Relaxed structures: Hf3ZrSe7Te

In a sheet of Hf3ZrSe7Te, a fraction x of the Hf atoms was replaced by Ti. Every composition used one cell of 12 atoms with 3 of these sites, and the atoms and the in-plane lattice relaxed.

A sheet of Hf3ZrSe7Te, relaxed in PBE (CP2K):
12
Lattice="3.8013 0 0 0 13.1779 0 0 0 16.4526" pbc="T T F"
Te 1.901 1.138 6.446
Se 0 4.445 6.797
Se 1.901 7.666 6.811
Se 0 10.903 6.779
Zr 0 13.143 8.339
Hf 1.901 3.351 8.355
Hf 0 6.604 8.39
Hf 1.901 9.861 8.356
Se 0 2.203 9.87
Se 1.901 5.497 9.946
Se 0 8.786 9.943
Se 1.901 12.059 9.9

A sheet of Hf2TiZrSe7Te, relaxed in PBEsol (GPAW):
12
Lattice="3.6502 0 0 0 12.7729 0 0 0 16.4578" pbc="T T F"
Te 1.825 1.158 6.471
Se 0 4.371 6.849
Se 0 10.581 6.761
Se 1.825 7.34 6.852
Hf 1.825 9.489 8.339
Hf 1.825 3.316 8.443
Ti 0 6.401 8.408
Zr 0 12.724 8.381
Se 0 2.121 9.945
Se 1.825 5.432 9.948
Se 0 8.441 9.944
Se 1.825 11.65 9.938

A sheet of Hf2TiZrSe7Te, relaxed in PBE (CP2K):
12
Lattice="3.7371 0 0 0 13.0205 0 0 0 16.4578" pbc="T T F"
Te 1.869 1.173 6.463
Se 0 10.769 6.77
Se 0 4.456 6.855
Se 1.869 7.493 6.86
Hf 1.869 9.674 8.344
Hf 1.869 3.379 8.436
Ti 0 6.524 8.412
Zr 0 12.973 8.377
Se 0 2.179 9.935
Se 1.869 5.524 9.949
Se 0 8.613 9.942
Se 1.869 11.878 9.935

A sheet of HfTi2ZrSe7Te, relaxed in PBEsol (GPAW):
12
Lattice="3.591 0 0 0 12.5851 0 0 0 16.4237" pbc="T T F"
Te 1.795 1.154 6.461
Se 0 4.171 6.834
Se 1.795 7.387 6.778
Se 0 10.379 6.815
Ti 1.795 9.413 8.346
Ti 1.795 3.219 8.391
Hf 0 6.315 8.387
Zr 0 12.531 8.379
Se 0 2.15 9.848
Se 0 8.451 9.91
Se 1.795 11.437 9.939
Se 1.795 5.196 9.972

A sheet of HfTi2ZrSe7Te, relaxed in PBE (CP2K):
12
Lattice="3.6763 0 0 0 12.84 0 0 0 16.4237" pbc="T T F"
Te 1.838 1.17 6.444
Se 0 4.273 6.834
Se 1.838 7.526 6.791
Se 0 10.581 6.816
Ti 1.838 3.286 8.383
Hf 0 6.441 8.393
Ti 1.838 9.599 8.35
Zr 0 12.785 8.378
Se 0 2.197 9.846
Se 0 8.613 9.916
Se 1.838 11.677 9.941
Se 1.838 5.311 9.968

A sheet of Ti3ZrSe7Te, relaxed in PBEsol (GPAW):
12
Lattice="3.5355 0 0 0 12.3682 0 0 0 16.3895" pbc="T T F"
Te 1.768 1.176 6.434
Se 0 4.183 6.835
Se 1.768 7.165 6.807
Se 0 10.173 6.768
Ti 1.768 9.187 8.308
Ti 1.768 3.228 8.395
Ti 0 6.206 8.372
Zr 0 12.313 8.359
Se 0 2.135 9.855
Se 1.768 5.202 9.911
Se 0 8.219 9.87
Se 1.768 11.206 9.926

A sheet of Ti3ZrSe7Te, relaxed in PBE (CP2K):
12
Lattice="3.6179 0 0 0 12.6407 0 0 0 16.3895" pbc="T T F"
Te 1.809 1.19 6.416
Se 0 4.284 6.834
Se 1.809 7.326 6.807
Se 0 10.394 6.767
Ti 1.809 9.381 8.306
Ti 1.809 3.305 8.395
Ti 0 6.342 8.375
Zr 0 12.579 8.362
Se 0 2.185 9.853
Se 1.809 5.316 9.917
Se 0 8.401 9.876
Se 1.809 11.463 9.932
